Relaxed structures: Ga3Al5As4Sb4

The amount of Be in Ga3Al5As4Sb4 was varied, by putting it in place of one Al atom (site 4 of 5) in cells of 48 and 16 atoms. In each cell the atoms and the lattice relaxed.

Be substituting for Al (site 4 of 5) in Ga3Al5As4Sb4 (P3m1), 6.67% Be, relaxed in PBEsol (GPAW):
{"group": "P31m", "cell": {"a": 7.176, "c": 27.575}, "sites": [["Al", "1a", 0, 0, 0.1246], ["Al", "1a", 0, 0, 0.8741], ["Al", "2b", "1/3", "2/3", 0.1254], ["Al", "2b", "1/3", "2/3", 0.377], ["Al", "2b", "1/3", "2/3", 0.8742], ["Al", "3c", 0, 0.3313, 0.4874], ["Al", "3c", 0, 0.3337, 0.7401], ["As", "1a", 0, 0, 0.0351], ["As", "1a", 0, 0, 0.2919], ["As", "2b", "1/3", "2/3", 0.0357], ["As", "2b", "1/3", "2/3", 0.2865], ["As", "3c", 0, 0.3152, 0.3991], ["As", "3c", 0, 0.3338, 0.651], ["Be", "1a", 0, 0, 0.3754], ["Ga", "1a", 0, 0, 0.623], ["Ga", "2b", "1/3", "2/3", 0.6222], ["Ga", "3c", 0, 0.3275, 0.2606], ["Ga", "3c", 0, 0.3337, 0.0078], ["Sb", "1a", 0, 0, 0.5278], ["Sb", "1a", 0, 0, 0.7781], ["Sb", "2b", "1/3", "2/3", 0.5264], ["Sb", "2b", "1/3", "2/3", 0.7782], ["Sb", "3c", 0, 0.3321, 0.1635], ["Sb", "3c", 0, 0.3334, 0.9114]]}

Be substituting for Al (site 4 of 5) in Ga3Al5As4Sb4 (P3m1), 20% Be, spin-polarized, relaxed in PBEsol (GPAW):
16
Lattice="4.1136 0 0 -2.0568 -3.5625 0 0 0 -27.4341" pbc="T T T"
Sb 2.057 -1.187 -25.02
Al 0 -2.375 -23.983
Sb 0 -2.375 -21.338
Al 2.057 -1.187 -20.28
As 2.057 -1.187 -17.822
Ga 0 -2.375 -17.009
Sb 0 -2.375 -14.376
Al 2.057 -1.187 -13.207
As 2.057 -1.187 -10.798
Be 0 -2.375 -10.352
As 0 -2.375 -8.049
Ga 2.057 -1.187 -7.265
Sb 2.057 -1.187 -4.581
Al 0 -2.375 -3.499
As 0 -2.375 -1.028
Ga 2.057 -1.187 -0.236
